Crystal record: AgCuSn (Pmc21)

This crystal was built from AgInSn (Pmc21) by replacing In by Cu.

We optimised the atoms and lattice with plane-wave r2SCAN, keeping the symmetry. For comparison we relaxed it with PBEsol.

Computing times, on virtual CPUs of a shared Intel Xeon server
Method | k-points | One run
r2SCAN | 12×6×6 | 3.8 min on 1 CPU
PBEsol | 12×6×6 | 2.7 min on 1 CPU
r2SCAN+D3(BJ) | 12×6×6 | 3.4 min on 2 CPUs
HSE06 | 10×5×5 | 2.7 min on 4 CPUs
HISS | 10×5×5 | 2.9 min on 4 CPUs
One run is the wall time to compute the 6-atom cell from scratch, at fixed geometry with those k-points, plus any analysis of its bands, orbitals and charges, which differs between methods.

The cell's proportions changed by 47% as it relaxed. A machine-learned potential finds that this structure, once disturbed, distorts and gains at least 55 meV per atom. The plasma energy is the unscreened one, from the bands' slopes on the Fermi surface, which was sampled on a fine grid of its own, and not on the k-mesh. It is not the plasmon's energy, which is shifted by transitions between bands. Among metals that have been measured, Drude fits to optical data mostly come within 10% of such values for simple and noble metals. They are up to about 40% lower for transition metals and their compounds, and lower still for strongly correlated ones. The mean over directions is a root mean square. The product ρλ of resistivity and mean free path follows from the Fermi surface alone, which was sampled on a fine grid of its own, and not on the k-mesh. It assumes one mean free path λ for all electrons, and gives neither ρ nor λ by itself. The smaller it is, the less resistivity a thin film's or wire's surfaces add. As a guide to real films it is rough: among metals that have been measured, fits to resistivity against thickness match it for some, and are larger for most, at times tenfold. The mean over directions is a harmonic one.

The crystal is orthorhombic (Pmc21). Its primitive cell in JSON:
{"lattice_angstrom": [[3.1876, 0.0, 0.0], [0.0, 4.79, 0.0], [0.0, 0.0, 7.2996]], "species": ["Ag", "Ag", "Cu", "Cu", "Sn", "Sn"], "fractional": [[0.0, 0.1671, 0.9799], [0.0, 0.8329, 0.4799], [0.5, 0.1679, 0.6764], [0.5, 0.8321, 0.1764], [0.5, 0.3393, 0.3289], [0.5, 0.6607, 0.8289]]}

Formation energy (eV/atom): r2SCAN gives 0.191, PBEsol gives 0.120
Volume per atom (Å³): r2SCAN gives 18.58, PBEsol gives 17.97
Drude plasma energy (mean over directions), in eV: r2SCAN gives 6.38, PBEsol gives 6.32
Resistivity times mean free path, ρλ (mean over directions), in 10⁻¹⁶ Ω m²: r2SCAN gives 12.1, PBEsol gives 11.8

It has no band gap in r2SCAN. It has none in HSE06 or HISS either.

At 0 K, PBEsol finds almost no stiffness against one strain. In r2SCAN it is unstable against its elements.